Relaxed structures: TaAlSi

Biaxial strain was applied to TaAlSi in the (010) plane. Positive strain is tensile. Indices refer to the conventional cell of the ordered crystal (P21/m). The atoms and the rest of the lattice relaxed, so that the only stress is the imposed one.

TaAlSi (P21/m), relaxed in r2SCAN (VASP):
{"group": "P2_1/m", "cell": {"a": 8.676, "b": 3.638, "c": 11.689, "beta": 90.33}, "sites": [["Al", "2e", 0.0871, 0.25, 0.1812], ["Al", "2e", 0.2466, 0.75, 0.0618], ["Al", "2e", 0.275, 0.75, 0.8206], ["Al", "2e", 0.4251, 0.25, 0.9389], ["Si", "2e", 0.052, 0.25, 0.7006], ["Si", "2e", 0.1731, 0.75, 0.5829], ["Si", "2e", 0.3074, 0.75, 0.3253], ["Si", "2e", 0.4439, 0.25, 0.4355], ["Ta", "2e", 0.0956, 0.25, 0.9305], ["Ta", "2e", 0.128, 0.25, 0.4181], ["Ta", "2e", 0.3689, 0.25, 0.6564], ["Ta", "2e", 0.4044, 0.25, 0.1913]]}

TaAlSi (P21/m), relaxed in PBEsol (GPAW):
{"group": "P2_1/m", "cell": {"a": 8.655, "b": 3.641, "c": 11.65, "beta": 90.44}, "sites": [["Al", "2e", 0.0864, 0.25, 0.1818], ["Al", "2e", 0.2463, 0.75, 0.0633], ["Al", "2e", 0.2727, 0.75, 0.8193], ["Al", "2e", 0.4248, 0.25, 0.9381], ["Si", "2e", 0.0536, 0.25, 0.6999], ["Si", "2e", 0.1768, 0.75, 0.5812], ["Si", "2e", 0.3029, 0.75, 0.3249], ["Si", "2e", 0.4433, 0.25, 0.436], ["Ta", "2e", 0.0952, 0.25, 0.9313], ["Ta", "2e", 0.126, 0.25, 0.4191], ["Ta", "2e", 0.3705, 0.25, 0.6564], ["Ta", "2e", 0.4053, 0.25, 0.1932]]}

TaAlSi (P21/m), -0.75% biaxial strain in the (010) plane, relaxed in r2SCAN (VASP):
{"group": "P2_1/m", "cell": {"a": 8.61, "b": 3.667, "c": 11.595, "beta": 90.32}, "sites": [["Al", "2e", 0.0846, 0.25, 0.1813], ["Al", "2e", 0.2456, 0.75, 0.0626], ["Al", "2e", 0.2752, 0.75, 0.8208], ["Al", "2e", 0.426, 0.25, 0.9387], ["Si", "2e", 0.0524, 0.25, 0.7], ["Si", "2e", 0.1747, 0.75, 0.5829], ["Si", "2e", 0.3056, 0.75, 0.3251], ["Si", "2e", 0.444, 0.25, 0.4355], ["Ta", "2e", 0.0972, 0.25, 0.9309], ["Ta", "2e", 0.1277, 0.25, 0.4192], ["Ta", "2e", 0.3692, 0.25, 0.6575], ["Ta", "2e", 0.4029, 0.25, 0.1915]]}

TaAlSi (P21/m), -0.75% biaxial strain in the (010) plane, relaxed in PBEsol (GPAW):
{"group": "P2_1/m", "cell": {"a": 8.59, "b": 3.671, "c": 11.562, "beta": 90.44}, "sites": [["Al", "2e", 0.0839, 0.25, 0.1818], ["Al", "2e", 0.2454, 0.75, 0.0639], ["Al", "2e", 0.2731, 0.75, 0.8196], ["Al", "2e", 0.4256, 0.25, 0.938], ["Si", "2e", 0.0538, 0.25, 0.6993], ["Si", "2e", 0.1782, 0.75, 0.5812], ["Si", "2e", 0.3014, 0.75, 0.3248], ["Si", "2e", 0.4436, 0.25, 0.436], ["Ta", "2e", 0.0968, 0.25, 0.9316], ["Ta", "2e", 0.1259, 0.25, 0.4201], ["Ta", "2e", 0.3707, 0.25, 0.6574], ["Ta", "2e", 0.4038, 0.25, 0.1934]]}

TaAlSi (P21/m), +0.75% biaxial strain in the (010) plane, relaxed in r2SCAN (VASP):
{"group": "P2_1/m", "cell": {"a": 8.74, "b": 3.615, "c": 11.771, "beta": 90.32}, "sites": [["Al", "2e", 0.0893, 0.25, 0.1812], ["Al", "2e", 0.2474, 0.75, 0.0612], ["Al", "2e", 0.2747, 0.75, 0.8205], ["Al", "2e", 0.4245, 0.25, 0.939], ["Si", "2e", 0.0512, 0.25, 0.7009], ["Si", "2e", 0.1718, 0.75, 0.5828], ["Si", "2e", 0.3088, 0.75, 0.3254], ["Si", "2e", 0.4441, 0.25, 0.4356], ["Ta", "2e", 0.094, 0.25, 0.93], ["Ta", "2e", 0.1283, 0.25, 0.4173], ["Ta", "2e", 0.3684, 0.25, 0.6556], ["Ta", "2e", 0.4058, 0.25, 0.1913]]}

TaAlSi (P21/m), +0.75% biaxial strain in the (010) plane, relaxed in PBEsol (GPAW):
{"group": "P2_1/m", "cell": {"a": 8.72, "b": 3.613, "c": 11.737, "beta": 90.44}, "sites": [["Al", "2e", 0.0886, 0.25, 0.1819], ["Al", "2e", 0.2471, 0.75, 0.0627], ["Al", "2e", 0.2724, 0.75, 0.8191], ["Al", "2e", 0.4242, 0.25, 0.9381], ["Si", "2e", 0.0535, 0.25, 0.7003], ["Si", "2e", 0.1756, 0.75, 0.5812], ["Si", "2e", 0.3041, 0.75, 0.3251], ["Si", "2e", 0.443, 0.25, 0.4361], ["Ta", "2e", 0.0938, 0.25, 0.931], ["Ta", "2e", 0.1259, 0.25, 0.4183], ["Ta", "2e", 0.3704, 0.25, 0.6555], ["Ta", "2e", 0.4066, 0.25, 0.1932]]}

TaAlSi (P21/m), +1.5% biaxial strain in the (010) plane, relaxed in r2SCAN (VASP):
{"group": "P2_1/m", "cell": {"a": 8.805, "b": 3.591, "c": 11.858, "beta": 90.32}, "sites": [["Al", "2e", 0.0913, 0.25, 0.1813], ["Al", "2e", 0.2481, 0.75, 0.0608], ["Al", "2e", 0.2745, 0.75, 0.8203], ["Al", "2e", 0.424, 0.25, 0.9391], ["Si", "2e", 0.0507, 0.25, 0.7012], ["Si", "2e", 0.1706, 0.75, 0.5828], ["Si", "2e", 0.31, 0.75, 0.3257], ["Si", "2e", 0.444, 0.25, 0.4357], ["Ta", "2e", 0.0926, 0.25, 0.9297], ["Ta", "2e", 0.1285, 0.25, 0.4165], ["Ta", "2e", 0.3681, 0.25, 0.6546], ["Ta", "2e", 0.4069, 0.25, 0.1913]]}

TaAlSi (P21/m), +1.5% biaxial strain in the (010) plane, relaxed in PBEsol (GPAW):
{"group": "P2_1/m", "cell": {"a": 8.785, "b": 3.586, "c": 11.824, "beta": 90.44}, "sites": [["Al", "2e", 0.0908, 0.25, 0.1821], ["Al", "2e", 0.2478, 0.75, 0.0623], ["Al", "2e", 0.272, 0.75, 0.8189], ["Al", "2e", 0.4235, 0.25, 0.9382], ["Si", "2e", 0.053, 0.25, 0.7006], ["Si", "2e", 0.1743, 0.75, 0.5812], ["Si", "2e", 0.3053, 0.75, 0.3252], ["Si", "2e", 0.4427, 0.25, 0.4362], ["Ta", "2e", 0.0921, 0.25, 0.9306], ["Ta", "2e", 0.126, 0.25, 0.4177], ["Ta", "2e", 0.3702, 0.25, 0.6545], ["Ta", "2e", 0.408, 0.25, 0.1931]]}

TaAlSi (P21/m), +1.5% biaxial strain in the (010) plane, other dimensions held, relaxed in r2SCAN (VASP):
{"group": "P2_1/m", "cell": {"a": 8.805, "b": 3.641, "c": 11.858, "beta": 90.32}, "sites": [["Al", "2e", 0.0892, 0.25, 0.1806], ["Al", "2e", 0.2471, 0.75, 0.0612], ["Al", "2e", 0.2759, 0.75, 0.8206], ["Al", "2e", 0.4247, 0.25, 0.9391], ["Si", "2e", 0.0503, 0.25, 0.7012], ["Si", "2e", 0.1702, 0.75, 0.5825], ["Si", "2e", 0.3107, 0.75, 0.3256], ["Si", "2e", 0.4447, 0.25, 0.4353], ["Ta", "2e", 0.0942, 0.25, 0.9301], ["Ta", "2e", 0.1292, 0.25, 0.4161], ["Ta", "2e", 0.3674, 0.25, 0.6546], ["Ta", "2e", 0.4054, 0.25, 0.1911]]}

TaAlSi (P21/m), +1.5% biaxial strain in the (010) plane, other dimensions held, relaxed in PBEsol (GPAW):
{"group": "P2_1/m", "cell": {"a": 8.785, "b": 3.641, "c": 11.824, "beta": 90.44}, "sites": [["Al", "2e", 0.0886, 0.25, 0.1814], ["Al", "2e", 0.247, 0.75, 0.0628], ["Al", "2e", 0.2732, 0.75, 0.8191], ["Al", "2e", 0.4242, 0.25, 0.9381], ["Si", "2e", 0.0525, 0.25, 0.7006], ["Si", "2e", 0.1739, 0.75, 0.5808], ["Si", "2e", 0.3059, 0.75, 0.3253], ["Si", "2e", 0.4438, 0.25, 0.4359], ["Ta", "2e", 0.0937, 0.25, 0.931], ["Ta", "2e", 0.1268, 0.25, 0.4174], ["Ta", "2e", 0.3693, 0.25, 0.6544], ["Ta", "2e", 0.4066, 0.25, 0.1933]]}
